Crystal record: YLuF6 (P2/m)

The starting structure is that of LuF3 (P-3m1), with half of the Lu replaced by Y in one ordered arrangement.

Method
GPAW relaxed the cell in PBEsol, with GPAW's PBE PAW data sets, plane waves to 600 eV, Gaussian smearing of 0.02 eV. A copy was also relaxed with the machine-learned potential SevenNet-l3i5, LAK (VASP) and optB88-vdW (VASP).

Computing times, on virtual CPUs of a shared server
Method | k-points | One run
PBEsol (GPAW) | 6×6×4 | 2.7 min on 2 CPUs
optB88-vdW (VASP) | 6×6×4 | not given
LAK (VASP) | 6×6×4 | not given
SevenNet-l3i5 | n/a | under 1 s on 1 CPU
One run is the wall time to compute the 8-atom cell from scratch, at fixed geometry with those k-points, plus any analysis of its bands, orbitals and charges, which differs between methods.

LAK (VASP): With the Lu_3 pseudopotential, Lu's bonds to O and F come out up to about 1% shorter than in all-electron runs with the same functional, and volumes up to 4% smaller. optB88-vdW (VASP): With the Lu_3 pseudopotential, Lu's bonds to O and F come out up to about 1% shorter than in all-electron runs with the same functional, and volumes up to 4% smaller.

Structure
data_YLuF6
_symmetry_space_group_name_H-M 'P2/m'
_symmetry_Int_Tables_number 10
_cell_length_a 4.293
_cell_length_b 3.886
_cell_length_c 6.73
_cell_angle_alpha 90
_cell_angle_beta 90.01
_cell_angle_gamma 90
loop_
_atom_site_label
_atom_site_fract_x
_atom_site_fract_y
_atom_site_fract_z
F1 0.3931 0.5 0.1687
F2 0.6093 0 0.3353
F3 0 0 0
F4 0 0.5 0.5
Y1 0.5 0 0
Lu1 0.5 0.5 0.5

Y has 8 F at 2.15 to 2.31 Å; Lu has 8 F at 2.15 to 2.29 Å.

Properties
Property | PBEsol | SevenNet-l3i5 | LAK | optB88-vdW
Band gap (eV) | 6.83 | n/a | 7.83 | 7.41
Formation energy (eV/atom) | −4.051 | −4.143 | −4.535 | −4.342
Volume per atom (Å³) | 14.04 | 14.48 | 14.13 | 14.09
Bulk modulus (GPa) | 89 | 90 | n/a | n/a
Harmonic-mean electron mass (m_e) | 0.538 | n/a | 0.543 | 0.553
Harmonic-mean hole mass (m_e) | n/a | n/a | 2.98 | n/a
Shear modulus (GPa) | 45 | 43 | n/a | n/a
Debye temperature from elasticity (K) | 389 | 386 | n/a | n/a

In PBEsol the gap is indirect; the conduction edge is mainly F s and Lu s. In VASP, PBEsol gives a band gap of 7.49 eV.

Stability
At 0 K, PBEsol finds a vibration that is very soft or unstable.